Monoclinic Cs4Bi2O5 from first principles

Cs4Bi2O5 was built from Cs4Sb2O5 (Cm) by replacing Sb by Bi.

How was it computed?
VASP relaxed the cell in HSE06, with PBE PAW potentials (O, Cs_sv, Bi_d), a 520 eV cutoff, Gaussian smearing of 0.02 eV, 25% exact exchange screened at 0.2 1/Å, and energies, forces and stresses corrected to twice the k-points along each axis by r2SCAN's change. A copy was also relaxed with r2SCAN (VASP).

Computing times, on virtual CPUs of a shared Intel Xeon server
Method | k-points | One run
HSE06 (VASP) | 3×3×2 | 8.6 min on 16 CPUs
r2SCAN (VASP) | 5×5×3 | 5.6 min on 2 CPUs
SCAN+rVV10 (VASP) | 5×5×3 | 7.7 min on 2 CPUs
LAK (VASP) | 5×5×3 | 2.8 min on 6 CPUs
One run is the wall time to compute the 11-atom cell from scratch, at fixed geometry with those k-points, plus any analysis of its bands, orbitals and charges, which differs between methods. Semilocal runs correct the energies, forces and stresses of HSE06 (VASP) for a coarse k-mesh, and a single run's time leaves them out.

A machine-learned potential finds that this structure, once disturbed, distorts and gains at least 8 meV per atom. Spin-orbit coupling is left out of the properties listed below, though the crystal holds Bi. The HSE06 k-mesh is coarse, which can put its gap about 0.05 eV off.

Where are the atoms?
The crystal is monoclinic (Cm). Its primitive cell in POSCAR format:
Cs4Bi2O5
1.0
5.4614 -3.5397 0.0365
5.4614 3.5397 0.0365
-1.266 0 8.2595
O Bi Cs
5 2 4
Direct
0.5558 0.5558 0.9458
0.7869 0.3493 0.2787
0.3493 0.7869 0.2787
0.1599 0.5951 0.6896
0.5951 0.1599 0.6896
0.3667 0.3667 0.8427
0.6516 0.6516 0.1834
0.0008 0.0008 0.0078
0.0134 0.0134 0.5155
0.3388 0.3388 0.3651
0.6702 0.6702 0.6474

What does the calculation predict?
Band gap (eV): HSE06 gives 3.89, r2SCAN gives 3.17
Formation energy (eV/atom): HSE06 gives −1.312, r2SCAN gives −1.475
Volume per atom (Å³): HSE06 gives 29.06, r2SCAN gives 28.34
Harmonic-mean electron mass (m_e): HSE06 gives 1.240, r2SCAN gives 1.262

In HSE06 the valence edge is mainly O p.

What is known of its stability?
At 0 K, PBEsol in the program VASP finds it unstable, with imaginary vibration at the zone centre (down to 33i cm⁻¹).